Relaxed structures: Hf2GeSb

One point defect at a time was put into Hf2GeSb: Ge vacancy; N interstitial. The perfect cell has 28 atoms. Its lattice was held, and the atoms relaxed.

Hf2GeSb (R3m), relaxed in r2SCAN:
{"group": "R3m", "cell": {"a": 3.912, "c": 19.988}, "sites": [["Ge", "3a", 0, 0, 0.4089], ["Hf", "3a", 0, 0, 0.8121], ["Hf", "3a", 0, 0, 0.9999], ["Sb", "3a", 0, 0, 0.2396]]}

Hf2GeSb (R3m), relaxed in PBEsol:
{"group": "R3m", "cell": {"a": 3.869, "c": 19.892}, "sites": [["Ge", "3a", 0, 0, 0.4088], ["Hf", "3a", 0, 0, 0.8123], ["Hf", "3a", 0, 0, 0.9999], ["Sb", "3a", 0, 0, 0.2395]]}

A neutral Ge vacancy in Hf2GeSb (R3m), 28-atom cell, relaxed in r2SCAN:
{"group": "R3", "cell": {"a": 10.349, "c": 19.988}, "sites": [["Ge", "9b", 0.0476, 0.239, 0.8291], ["Ge", "9b", 0.144, 0.715, 0.1622], ["Hf", "3a", 0, 0, 0.571], ["Hf", "3a", 0, 0, 0.7594], ["Hf", "9b", 0.046, 0.2331, 0.2378], ["Hf", "9b", 0.0473, 0.2395, 0.4253], ["Hf", "9b", 0.1414, 0.7132, 0.5703], ["Hf", "9b", 0.143, 0.713, 0.762], ["Sb", "3a", 0, 0, 0.3303], ["Sb", "9b", 0.0462, 0.2353, 0.9986], ["Sb", "9b", 0.1396, 0.7118, 0.3323]]}

A neutral Ge vacancy in Hf2GeSb (R3m), 28-atom cell, relaxed in PBEsol:
{"group": "R3", "cell": {"a": 10.237, "c": 19.892}, "sites": [["Ge", "9b", 0.0484, 0.8105, 0.9326], ["Ge", "9b", 0.1422, 0.4271, 0.2661], ["Hf", "3a", 0, 0, 0.6696], ["Hf", "3a", 0, 0, 0.8567], ["Hf", "9b", 0.0452, 0.8119, 0.3332], ["Hf", "9b", 0.0471, 0.8088, 0.5251], ["Hf", "9b", 0.1411, 0.4272, 0.6699], ["Hf", "9b", 0.1484, 0.436, 0.858], ["Sb", "3a", 0, 0, 0.0968], ["Sb", "9b", 0.045, 0.8051, 0.7628], ["Sb", "9b", 0.1433, 0.4302, 0.0971]]}

A neutral N interstitial in Hf2GeSb (R3m), 28-atom cell, relaxed in r2SCAN:
{"group": "R3", "cell": {"a": 10.349, "c": 19.988}, "sites": [["Ge", "3a", 0, 0, 0.8798], ["Ge", "9b", 0.0514, 0.2577, 0.54], ["Ge", "9b", 0.1424, 0.7147, 0.8818], ["Hf", "3a", 0, 0, 0.2893], ["Hf", "3a", 0, 0, 0.485], ["Hf", "9b", 0.0449, 0.2392, 0.9552], ["Hf", "9b", 0.0518, 0.2328, 0.142], ["Hf", "9b", 0.1389, 0.7079, 0.4742], ["Hf", "9b", 0.1574, 0.7099, 0.286], ["N", "3a", 0, 0, 0.6036], ["Sb", "3a", 0, 0, 0.0459], ["Sb", "9b", 0.046, 0.2438, 0.7186], ["Sb", "9b", 0.1429, 0.7119, 0.0484]]}

A neutral N interstitial in Hf2GeSb (R3m), 28-atom cell, relaxed in PBEsol:
{"group": "R3", "cell": {"a": 10.237, "c": 19.892}, "sites": [["Ge", "3a", 0, 0, 0.8338], ["Ge", "9b", 0.0494, 0.8104, 0.4985], ["Ge", "9b", 0.1286, 0.4114, 0.8414], ["Hf", "3a", 0, 0, 0.2321], ["Hf", "3a", 0, 0, 0.4245], ["Hf", "9b", 0.0396, 0.8049, 0.9062], ["Hf", "9b", 0.0432, 0.8214, 0.0951], ["Hf", "9b", 0.1376, 0.4277, 0.4257], ["Hf", "9b", 0.1543, 0.4349, 0.2389], ["N", "3a", 0, 0, 0.1099], ["Sb", "3a", 0, 0, 0.6687], ["Sb", "9b", 0.0453, 0.8084, 0.3327], ["Sb", "9b", 0.135, 0.4237, 0.6624]]}
